Relaxed structures: LaSc2RuO6

Shear strain was applied to LaSc2RuO6 between [0001] and [1-100]. The strain is the decrease of the right angle between them, in hundredths of a radian. Indices refer to the conventional cell of the ordered crystal (R3). Only the atoms relaxed in the strained cells.

LaSc2RuO6 (R3), +2.25% shear strain between [0001] and [1-100], spin-polarized, relaxed in PBEsol:
10
Lattice="-4.8325 -1.6258 2.7222 -4.7794 3.0891 0 -4.8325 -1.6258 -2.7222" pbc="T T T"
O -5.527 0.26 -1.493
O -7.869 1.511 -1.007
O -7.903 -1.757 -0.901
Sc -11.465 -0.113 -0.008
Ru -6.869 -0.07 0.005
Sc -3.955 -0.045 0
La -0.259 0.004 0.004
O -5.551 -1.521 0.48
O -5.536 1.082 1.01
O -7.842 -0.059 1.911

LaSc2RuO6 (R3), +4.5% shear strain between [0001] and [1-100], spin-polarized, relaxed in PBEsol:
10
Lattice="-4.8501 -1.68 2.7222 -4.7441 3.0349 0 -4.8501 -1.68 -2.7222" pbc="T T T"
O -5.516 0.205 -1.487
O -7.863 1.41 -1.02
O -7.935 -1.838 -0.896
Sc -11.463 -0.226 -0.013
Ru -6.87 -0.144 0.008
Sc -3.955 -0.091 -0.001
La -0.261 0.007 0.008
O -5.558 -1.593 0.48
O -5.539 1.023 1
O -7.816 -0.167 1.921

LaSc2RuO6 (R3), +6.75% shear strain between [0001] and [1-100], spin-polarized, relaxed in PBEsol:
10
Lattice="-4.8678 -1.7342 2.7222 -4.7087 2.9808 0 -4.8678 -1.7342 -2.7222" pbc="T T T"
O -5.509 0.149 -1.478
O -7.854 1.311 -1.034
O -7.98 -1.922 -0.887
Sc -11.458 -0.331 -0.016
Ru -6.873 -0.223 0.012
Sc -3.954 -0.137 -0.001
La -0.263 0.012 0.011
O -5.558 -1.666 0.478
O -5.545 0.969 0.989
O -7.783 -0.281 1.925
